Relaxed structures: ZnSe

Biaxial strain was applied to ZnSe in the (001) plane. Positive strain is tensile. The atoms and the rest of the lattice relaxed, so that the only stress is the imposed one.

ZnSe (F-43m), +0.8% biaxial strain in the (001) plane, relaxed in PBEsol (VASP):
{"group": "I-4m2", "cell": {"a": 4.019, "c": 5.584}, "sites": [["Se", "2d", 0, 0.5, 0.75], ["Zn", "2a", 0, 0, 0]]}

ZnSe (F-43m), +0.8% biaxial strain in the (001) plane, relaxed in PBE (Quantum ESPRESSO) (doubtful):
{"group": "I-4m2", "cell": {"a": 4.085, "c": 5.679}, "sites": [["Se", "2c", 0, 0.5, 0.25], ["Zn", "2a", 0, 0, 0]]}

ZnSe (F-43m), +1.6% biaxial strain in the (001) plane, relaxed in PBEsol (VASP):
{"group": "I-4m2", "cell": {"a": 4.05, "c": 5.529}, "sites": [["Se", "2c", 0, 0.5, 0.25], ["Zn", "2a", 0, 0, 0]]}

ZnSe (F-43m), +1.6% biaxial strain in the (001) plane, relaxed in PBE (Quantum ESPRESSO) (doubtful):
{"group": "I-4m2", "cell": {"a": 4.118, "c": 5.628}, "sites": [["Se", "2c", 0, 0.5, 0.25], ["Zn", "2a", 0, 0, 0]]}

ZnSe (F-43m), +2.4% biaxial strain in the (001) plane, relaxed in PBEsol (VASP):
{"group": "I-4m2", "cell": {"a": 4.082, "c": 5.473}, "sites": [["Se", "2c", 0, 0.5, 0.25], ["Zn", "2a", 0, 0, 0]]}

ZnSe (F-43m), +2.4% biaxial strain in the (001) plane, relaxed in PBE (Quantum ESPRESSO) (doubtful):
{"group": "I-4m2", "cell": {"a": 4.15, "c": 5.56}, "sites": [["Se", "2c", 0, 0.5, 0.25], ["Zn", "2a", 0, 0, 0]]}

ZnSe (F-43m), +2.4% biaxial strain in the (001) plane, other dimensions held, relaxed in PBEsol (VASP):
{"group": "I-4m2", "cell": {"a": 4.082, "c": 5.638}, "sites": [["Se", "2c", 0, 0.5, 0.25], ["Zn", "2a", 0, 0, 0]]}

ZnSe (F-43m), +2.4% biaxial strain in the (001) plane, other dimensions held, relaxed in PBE (Quantum ESPRESSO) (doubtful):
{"group": "I-4m2", "cell": {"a": 4.15, "c": 5.732}, "sites": [["Se", "2c", 0, 0.5, 0.25], ["Zn", "2a", 0, 0, 0]]}
